Relaxed structures: Sn3Si7

One point defect at a time was put into Sn3Si7: Si vacancy (site 1 of 7); Sn vacancy (site 1 of 3); Sn vacancy (site 3 of 3). The perfect cell has 30 atoms. Its lattice was held, and the atoms relaxed.

Sn3Si7 (Cm), relaxed in r2SCAN:
{"group": "Cm", "cell": {"a": 7.082, "b": 4.089, "c": 16.926, "beta": 98.02}, "sites": [["Si", "2a", 0, 0.5, 0.4997], ["Si", "2a", 0.0491, 0, 0.1475], ["Si", "2a", 0.0958, 0, 0.2874], ["Si", "2a", 0.1551, 0.5, 0.965], ["Si", "2a", 0.2017, 0.5, 0.105], ["Si", "2a", 0.2512, 0, 0.7539], ["Si", "2a", 0.3473, 0.5, 0.5417], ["Sn", "2a", 0.3028, 0, 0.9084], ["Sn", "2a", 0.399, 0.5, 0.6974], ["Sn", "2a", 0.448, 0, 0.3442]]}

Sn3Si7 (Cm), relaxed in PBEsol:
{"group": "Cm", "cell": {"a": 7.06, "b": 4.076, "c": 16.874, "beta": 98.02}, "sites": [["Si", "2a", 0.0001, 0.5, 0.4998], ["Si", "2a", 0.049, 0, 0.1472], ["Si", "2a", 0.0958, 0, 0.2874], ["Si", "2a", 0.1551, 0.5, 0.9652], ["Si", "2a", 0.2018, 0.5, 0.1054], ["Si", "2a", 0.2511, 0, 0.7539], ["Si", "2a", 0.3473, 0.5, 0.5414], ["Sn", "2a", 0.3029, 0, 0.9083], ["Sn", "2a", 0.3988, 0.5, 0.697], ["Sn", "2a", 0.4481, 0, 0.3443]]}

A neutral Si vacancy (site 1 of 7) in Sn3Si7 (Cm), 30-atom cell, spin-polarized, relaxed in r2SCAN:
29
Lattice="-6.1334 3.5411 0 0 -7.0823 0 0 2.3608 16.7602" pbc="T T T"
Si 0 -4.66 1.897
Si -2.03 -1.116 1.955
Si -4.103 2.425 1.955
Si -2.033 -3.49 2.636
Si -4.1 0.051 2.636
Si 0 0.105 2.692
Si -2.001 -3.582 4.995
Si -4.133 -0.041 4.995
Sn -4.402 -2.636 5.662
Sn -1.731 0.906 5.662
Sn 0 -1.999 5.774
Si -4.12 -2.423 8.357
Si 0 -2.386 8.406
Si -2.014 1.118 8.357
Si 0 -4.764 9.086
Si -2.057 -1.229 9.082
Si -4.077 2.312 9.082
Sn 0 -4.72 11.733
Sn -2.058 -1.19 11.724
Sn -4.076 2.351 11.724
Si -2.049 -3.543 12.725
Si -4.085 -0.001 12.725
Si 0 -0.006 12.696
Sn -2.059 -3.51 15.339
Sn -4.075 0.031 15.339
Sn 0 0.028 15.313
Si -4.111 -2.323 16.333
Si 0 -2.339 16.295
Si -2.022 1.219 16.333

A neutral Si vacancy (site 1 of 7) in Sn3Si7 (Cm), 30-atom cell, spin-polarized, relaxed in PBEsol:
29
Lattice="-6.1145 3.5302 0 0 -7.0604 0 0 2.3535 16.7087" pbc="T T T"
Si 0 -4.683 1.938
Si -2.02 -1.139 1.972
Si -4.094 2.391 1.972
Si -2.034 -3.504 2.641
Si -4.081 0.026 2.641
Si 0 0.056 2.768
Si -2.023 -3.552 5
Si -4.091 -0.022 5
Sn -4.44 -2.6 5.625
Sn -1.675 0.93 5.625
Sn 0 -1.96 5.684
Si -4.107 -2.396 8.313
Si 0 -2.355 8.337
Si -2.008 1.134 8.313
Si 0 -4.727 9.036
Si -2.049 -1.208 9.026
Si -4.065 2.322 9.026
Sn 0 -4.698 11.683
Sn -2.051 -1.184 11.669
Sn -4.063 2.346 11.669
Si -2.045 -3.528 12.685
Si -4.07 0.002 12.685
Si 0 -0.005 12.651
Sn -2.054 -3.507 15.3
Sn -4.06 0.023 15.3
Sn 0 0.009 15.27
Si 0 -2.352 16.276
Si -4.105 -2.325 16.298
Si -2.009 1.205 16.298

A neutral Sn vacancy (site 1 of 3) in Sn3Si7 (Cm), 30-atom cell, spin-polarized, relaxed in r2SCAN:
29
Lattice="-6.1334 3.5411 0 0 -7.0823 0 0 2.3608 16.7602" pbc="T T T"
Si -0.014 -4.711 1.827
Si -2.03 -1.17 1.827
Si -4.089 2.346 1.83
Si -2.088 -3.512 2.576
Si -4.089 -0.05 2.575
Si -6.09 3.57 2.576
Si -2.485 -3.274 4.937
Si -4.089 -0.535 4.932
Si -5.693 3.809 4.937
Sn -6.128 1.182 5.614
Sn -2.05 1.182 5.614
Si -6.133 1.179 8.269
Si -2.045 1.179 8.269
Si -4.089 -2.367 8.396
Si -0.003 -4.72 8.982
Si -2.041 -1.179 8.982
Si -4.089 2.349 8.988
Sn -6.121 -1.18 11.63
Sn -2.057 -1.18 11.63
Sn -4.089 2.359 11.633
Si -2.044 -3.542 12.603
Si -4.089 -0.002 12.637
Si -0.001 -0.001 12.603
Sn -2.043 -3.54 15.21
Sn -0.001 0.001 15.21
Sn -4.089 0.001 15.261
Si -4.089 -2.38 16.218
Si -0.018 -2.35 16.217
Si -2.027 1.191 16.217

A neutral Sn vacancy (site 1 of 3) in Sn3Si7 (Cm), 30-atom cell, spin-polarized, relaxed in PBEsol (doubtful):
29
Lattice="-6.1145 3.5302 0 0 -7.0604 0 0 2.3535 16.7087" pbc="T T T"
Si -0.026 -4.677 1.883
Si -2.012 -1.147 1.883
Si -4.076 2.345 1.872
Si -2.1 -3.48 2.64
Si -4.076 -0.043 2.608
Si -6.053 3.58 2.64
Si -5.439 -3.16 5.002
Si -2.714 -3.16 5.002
Si -4.076 -0.663 4.958
Sn -0.013 -2.349 5.567
Sn -2.025 1.181 5.567
Si -4.076 -2.396 8.105
Si -0.002 -2.379 8.231
Si -2.036 1.151 8.231
Si -6.094 -1.213 8.89
Si -2.059 -1.213 8.89
Si -4.076 2.338 8.901
Sn -6.088 -1.185 11.553
Sn -2.065 -1.185 11.553
Sn -4.076 2.349 11.558
Si -2.03 -3.541 12.545
Si -0.008 -0.011 12.545
Si -4.076 0.001 12.601
Sn -2.036 -3.528 15.166
Sn -4.076 0.01 15.242
Sn -0.003 0.003 15.166
Si -4.076 -2.373 16.195
Si -0.027 -2.337 16.207
Si -2.011 1.194 16.207

A neutral Sn vacancy (site 3 of 3) in Sn3Si7 (Cm), 30-atom cell, relaxed in r2SCAN:
29
Lattice="-6.1334 3.5411 0 0 -7.0823 0 0 2.3608 16.7602" pbc="T T T"
Si 0 -4.697 1.644
Si -1.977 -1.23 1.61
Si -4.157 2.312 1.61
Si -2.065 -3.571 2.361
Si -4.068 -0.03 2.361
Si 0 -0.004 2.395
Si -2.068 -3.557 4.739
Si -4.066 -0.015 4.739
Si 0 0.014 4.772
Sn 0 -2.376 5.723
Sn -4.083 -2.361 5.782
Sn -2.05 1.18 5.782
Si 0 -2.351 8.39
Si -4.085 -2.344 8.425
Si -2.049 1.197 8.425
Si 0 -4.715 9.13
Si -2.023 -1.16 9.134
Si -4.111 2.381 9.134
Sn 0 -4.782 11.794
Sn -1.95 -1.095 11.8
Sn -4.184 2.447 11.8
Si -2.052 -3.508 12.696
Si -4.081 0.033 12.696
Si 0 0.055 13.103
Sn -2.075 -3.567 15.324
Sn -4.058 -0.026 15.324
Si 0 -1.859 16.046
Si -1.388 0.881 16.005
Si -4.745 4.422 16.005

A neutral Sn vacancy (site 3 of 3) in Sn3Si7 (Cm), 30-atom cell, relaxed in PBEsol:
29
Lattice="-6.1145 3.5302 0 0 -7.0604 0 0 2.3535 16.7087" pbc="T T T"
Si 0 -4.655 1.578
Si -1.976 -1.218 1.555
Si -4.138 2.312 1.555
Si -2.061 -3.552 2.314
Si -4.053 -0.022 2.314
Si 0 0.014 2.328
Si -2.064 -3.543 4.7
Si -4.051 -0.013 4.7
Si 0 0.023 4.721
Sn 0 -2.365 5.696
Sn -4.071 -2.351 5.765
Sn -2.044 1.179 5.765
Si 0 -2.355 8.377
Si -4.069 -2.343 8.418
Si -2.045 1.187 8.418
Si 0 -4.718 9.13
Si -2.011 -1.163 9.134
Si -4.104 2.367 9.134
Sn 0 -4.836 11.803
Sn -1.903 -1.085 11.813
Sn -4.212 2.445 11.813
Si -2.042 -3.517 12.678
Si -4.073 0.013 12.678
Si 0 0.033 13.287
Sn -2.05 -3.537 15.303
Sn -4.064 -0.007 15.303
Si 0 -1.691 15.921
Si -1.378 0.813 15.893
Si -4.737 4.343 15.893
